Relaxed structures: CaY3Zr2N6

Films of CaY3Zr2N6 with (100) faces were cut to different thicknesses. Each has the bulk's composition, and bare surfaces. Indices refer to the conventional cell of the ordered crystal (C2/m). The in-plane lattice was held at the bulk's, and all atoms relaxed.

The (100) surface of CaY3Zr2N6 (C2/m), 7.1 Å film, relaxed in r2SCAN:
12
Lattice="3.3701 0 0 0 6.7832 0 0 0 17.8485" pbc="T T F"
N 1.685 1.787 6.511
Y 0 6.779 6.548
N 1.685 4.967 6.559
Zr 0 3.353 6.71
N 0 3.401 8.817
Ca 1.685 1.664 8.924
Y 1.685 5.056 8.924
N 0 6.71 9.031
Zr 0 6.759 11.138
N 1.685 1.542 11.338
Y 0 3.333 11.3
N 1.685 5.144 11.29

The (100) surface of CaY3Zr2N6 (C2/m), 7.1 Å film, relaxed in PBEsol:
12
Lattice="3.3443 0 0 0 6.7295 0 0 0 17.8485" pbc="T T F"
N 1.672 1.773 6.528
N 1.672 4.925 6.574
Y 0 6.723 6.575
Zr 0 3.326 6.726
N 0 3.372 8.829
Ca 1.672 1.651 8.924
Y 1.672 5.016 8.924
N 0 6.659 9.02
Zr 0 6.705 11.122
N 1.672 1.529 11.32
Y 0 3.308 11.274
N 1.672 5.107 11.275

The (100) surface of CaY3Zr2N6 (C2/m), 14.2 Å film, relaxed in r2SCAN:
24
Lattice="3.3701 0 0 0 6.7832 0 0 0 24.9401" pbc="T T F"
N 1.685 1.79 6.485
N 1.685 4.969 6.54
Y 0 6.775 6.545
Zr 0 3.354 6.682
N 0 3.404 8.735
Ca 1.685 1.639 8.917
Y 1.685 5.083 8.925
N 0 6.694 8.946
N 1.685 1.537 11.328
Y 0 3.33 11.27
N 1.685 5.122 11.346
Zr 0 6.745 11.29
N 0 3.456 13.613
N 0 6.654 13.594
Y 1.685 1.663 13.67
Zr 1.685 5.031 13.65
Ca 0 3.354 16.023
N 1.685 5.082 15.994
Y 0 6.694 16.015
N 1.685 1.589 16.205
Zr 1.685 1.639 18.258
N 0 0.024 18.4
Y 1.685 5.001 18.396
N 0 3.203 18.455

The (100) surface of CaY3Zr2N6 (C2/m), 14.2 Å film, relaxed in PBEsol:
24
Lattice="3.3443 0 0 0 6.7295 0 0 0 24.9401" pbc="T T F"
N 1.672 1.775 6.525
N 1.672 4.927 6.58
Y 0 6.719 6.592
Zr 0 3.328 6.719
N 0 3.375 8.768
Ca 1.672 1.627 8.943
Y 1.672 5.038 8.953
N 0 6.644 8.97
N 1.672 1.525 11.332
Y 0 3.304 11.279
Zr 0 6.69 11.298
N 1.672 5.081 11.353
N 0 3.428 13.608
Zr 1.672 4.993 13.642
N 0 6.602 13.587
Y 1.672 1.65 13.661
Ca 0 3.326 15.998
N 1.672 5.039 15.97
Y 0 6.645 15.987
N 1.672 1.578 16.172
Zr 1.672 1.626 18.221
Y 1.672 4.963 18.348
N 0 0.026 18.36
N 0 3.179 18.415

The (100) surface of CaY3Zr2N6 (C2/m), 21.3 Å film, relaxed in r2SCAN:
36
Lattice="3.3701 0 0 0 6.7832 0 0 0 32.0317" pbc="T T F"
N 1.685 1.787 6.463
N 1.685 4.97 6.516
Y 0 6.775 6.515
Zr 0 3.352 6.658
N 0 3.404 8.714
Ca 1.685 1.639 8.893
Y 1.685 5.082 8.894
N 0 6.694 8.938
N 1.685 1.535 11.311
Y 0 3.333 11.251
N 1.685 5.126 11.314
Zr 0 6.74 11.262
N 0 3.448 13.581
N 0 6.653 13.565
Y 1.685 1.658 13.666
Zr 1.685 5.029 13.671
N 1.685 5.084 15.868
Ca 0 3.329 16.016
Y 0 6.72 16.016
N 1.685 1.573 16.164
Zr 1.685 1.628 18.361
Y 1.685 5 18.366
N 0 0.004 18.467
N 0 3.209 18.451
N 1.685 1.531 20.718
N 1.685 5.122 20.721
Y 0 3.325 20.781
Zr 0 6.701 20.769
Y 1.685 1.575 23.138
Ca 1.685 5.019 23.139
N 0 6.746 23.094
N 0 3.254 23.318
Zr 0 3.305 25.374
N 1.685 1.688 25.516
Y 0 6.665 25.517
N 1.685 4.87 25.568

The (100) surface of CaY3Zr2N6 (C2/m), 21.3 Å film, relaxed in PBEsol:
36
Lattice="3.3443 0 0 0 6.7295 0 0 0 32.0317" pbc="T T F"
N 1.672 1.773 6.528
N 1.672 4.928 6.58
Y 0 6.719 6.589
Zr 0 3.326 6.719
N 0 3.374 8.771
Ca 1.672 1.627 8.943
Y 1.672 5.038 8.947
N 0 6.643 8.981
N 1.672 1.522 11.341
Y 0 3.305 11.283
N 1.672 5.084 11.346
Zr 0 6.685 11.298
N 0 3.421 13.601
N 0 6.6 13.582
Y 1.672 1.644 13.683
Zr 1.672 4.99 13.681
N 1.672 5.042 15.873
Ca 0 3.302 16.016
Y 0 6.667 16.016
N 1.672 1.563 16.159
Y 1.672 4.96 18.349
N 0 0.004 18.449
Zr 1.672 1.614 18.35
N 0 3.184 18.431
N 1.672 1.521 20.685
Y 0 3.299 20.748
N 1.672 5.082 20.691
Zr 0 6.649 20.733
Y 1.672 1.567 23.085
Ca 1.672 4.978 23.089
N 0 6.691 23.051
N 0 3.23 23.261
Zr 0 3.279 25.312
Y 0 6.615 25.443
N 1.672 1.676 25.452
N 1.672 4.831 25.504
